Relaxed structures: NOCl

Hydrostatic pressure was applied to NOCl. The atoms and the lattice relaxed at each pressure.

NOCl (Pnma), relaxed in HSE06+D3 (VASP):
{"group": "Pnma", "cell": {"a": 5.174, "b": 3.614, "c": 12.313}, "sites": [["Cl", "4c", 0.1397, 0.75, 0.1358], ["N", "4c", 0.1671, 0.75, 0.831], ["O", "4c", 0.1752, 0.25, 0.3925]]}

NOCl (Pnma), relaxed in rVV10 (our DFT code):
{"group": "Pnma", "cell": {"a": 5.137, "b": 3.585, "c": 11.589}, "sites": [["Cl", "4c", 0.1403, 0.75, 0.136], ["N", "4c", 0.1944, 0.75, 0.8261], ["O", "4c", 0.1489, 0.25, 0.3934]]}

NOCl (Pnma), relaxed in r2SCAN+D3(BJ) (our DFT code):
{"group": "Pnma", "cell": {"a": 5.153, "b": 3.59, "c": 11.67}, "sites": [["Cl", "4c", 0.1355, 0.75, 0.1365], ["N", "4c", 0.1883, 0.75, 0.8244], ["O", "4c", 0.1565, 0.25, 0.3895]]}

NOCl (Pnma), at 1 GPa, relaxed in HSE06+D3 (VASP):
{"group": "Pnma", "cell": {"a": 5.062, "b": 3.555, "c": 11.81}, "sites": [["Cl", "4c", 0.1251, 0.75, 0.1356], ["N", "4c", 0.193, 0.75, 0.8308], ["O", "4c", 0.1489, 0.25, 0.3963]]}

NOCl (Pnma), at 1 GPa, relaxed in rVV10 (our DFT code):
{"group": "Pnma", "cell": {"a": 5.068, "b": 3.538, "c": 11.229}, "sites": [["Cl", "4c", 0.1237, 0.75, 0.1355], ["N", "4c", 0.2195, 0.75, 0.826], ["O", "4c", 0.1243, 0.25, 0.3967]]}

NOCl (Pnma), at 1 GPa, relaxed in r2SCAN+D3(BJ) (our DFT code):
{"group": "Pnma", "cell": {"a": 5.058, "b": 3.542, "c": 11.285}, "sites": [["Cl", "4c", 0.122, 0.75, 0.1358], ["N", "4c", 0.2121, 0.75, 0.8247], ["O", "4c", 0.1323, 0.25, 0.3933]]}

NOCl (Pnma), at 2 GPa, relaxed in HSE06+D3 (VASP):
{"group": "Pnma", "cell": {"a": 4.989, "b": 3.511, "c": 11.472}, "sites": [["Cl", "4c", 0.1124, 0.75, 0.1355], ["N", "4c", 0.2127, 0.75, 0.8307], ["O", "4c", 0.129, 0.25, 0.3991]]}

NOCl (Pnma), at 2 GPa, relaxed in rVV10 (our DFT code):
{"group": "Pnma", "cell": {"a": 5.026, "b": 3.503, "c": 10.949}, "sites": [["Cl", "4c", 0.1122, 0.75, 0.1352], ["N", "4c", 0.2375, 0.75, 0.8253], ["O", "4c", 0.1068, 0.25, 0.3987]]}

NOCl (Pnma), at 2 GPa, relaxed in r2SCAN+D3(BJ) (our DFT code):
{"group": "Pnma", "cell": {"a": 5.001, "b": 3.506, "c": 11.008}, "sites": [["Cl", "4c", 0.1121, 0.75, 0.1354], ["N", "4c", 0.2288, 0.75, 0.8246], ["O", "4c", 0.1157, 0.25, 0.3958]]}

NOCl (Pnma), at 3 GPa, relaxed in HSE06+D3 (VASP):
{"group": "Pnma", "cell": {"a": 4.942, "b": 3.473, "c": 11.216}, "sites": [["Cl", "4c", 0.1055, 0.75, 0.1351], ["N", "4c", 0.2238, 0.75, 0.83], ["O", "4c", 0.1172, 0.25, 0.4004]]}

NOCl (Pnma), at 3 GPa, relaxed in rVV10 (our DFT code):
{"group": "Pnma", "cell": {"a": 5.0, "b": 3.476, "c": 10.706}, "sites": [["Cl", "4c", 0.1036, 0.75, 0.135], ["N", "4c", 0.248, 0.25, 0.3239], ["O", "4c", 0.0932, 0.25, 0.3998]]}

NOCl (Pnma), at 3 GPa, relaxed in r2SCAN+D3(BJ) (our DFT code):
{"group": "Pnma", "cell": {"a": 4.961, "b": 3.476, "c": 10.785}, "sites": [["Cl", "4c", 0.1047, 0.75, 0.135], ["N", "4c", 0.2414, 0.75, 0.8241], ["O", "4c", 0.1032, 0.25, 0.3974]]}

NOCl (Pnma), at 4 GPa, relaxed in HSE06+D3 (VASP):
{"group": "Pnma", "cell": {"a": 4.902, "b": 3.443, "c": 11.0}, "sites": [["Cl", "4c", 0.0979, 0.75, 0.1348], ["N", "4c", 0.2351, 0.75, 0.8295], ["O", "4c", 0.1054, 0.25, 0.4017]]}

NOCl (Pnma), at 4 GPa, relaxed in rVV10 (our DFT code):
{"group": "Pnma", "cell": {"a": 4.989, "b": 3.452, "c": 10.494}, "sites": [["Cl", "4c", 0.098, 0.75, 0.1346], ["N", "4c", 0.236, 0.25, 0.3221], ["O", "4c", 0.0822, 0.25, 0.4002]]}

NOCl (Pnma), at 4 GPa, relaxed in r2SCAN+D3(BJ) (our DFT code):
{"group": "Pnma", "cell": {"a": 4.93, "b": 3.45, "c": 10.598}, "sites": [["Cl", "4c", 0.0994, 0.75, 0.1347], ["N", "4c", 0.2486, 0.25, 0.3234], ["O", "4c", 0.0933, 0.25, 0.3985]]}
